Relaxed structures: SnGe

A uniaxial stress strained SnGe along [110]. Positive strain is tensile. The atoms and the rest of the lattice relaxed, so that the only stress is the imposed one.

SnGe (I-4m2), unstable to distortion according to a learned potential, relaxed in PBE (Quantum ESPRESSO):
{"group": "I-4m2", "cell": {"a": 5.537, "c": 3.1}, "sites": [["Ge", "2a", 0, 0, 0], ["Sn", "2c", 0, 0.5, 0.25]]}

SnGe (I-4m2), +1.2% uniaxial strain along [110], relaxed in PBE (Quantum ESPRESSO):
{"group": "F222", "cell": {"a": 3.092, "b": 7.802, "c": 7.925}, "sites": [["Ge", "4a", 0, 0, 0], ["Sn", "4d", 0.25, 0.25, 0.75]]}

SnGe (I-4m2), +2.4% uniaxial strain along [110], relaxed in PBE (Quantum ESPRESSO):
{"group": "F222", "cell": {"a": 3.085, "b": 7.779, "c": 8.019}, "sites": [["Ge", "4a", 0, 0, 0], ["Sn", "4d", 0.25, 0.25, 0.75]]}

SnGe (I-4m2), +3.6% uniaxial strain along [110], relaxed in PBE (Quantum ESPRESSO):
{"group": "F222", "cell": {"a": 3.066, "b": 7.759, "c": 8.113}, "sites": [["Ge", "4a", 0, 0, 0], ["Sn", "4d", 0.25, 0.25, 0.75]]}

SnGe (I-4m2), +3.6% uniaxial strain along [110], other dimensions held, relaxed in PBE (Quantum ESPRESSO):
{"group": "F222", "cell": {"a": 3.1, "b": 7.831, "c": 8.113}, "sites": [["Ge", "4a", 0, 0, 0], ["Sn", "4d", 0.25, 0.25, 0.75]]}
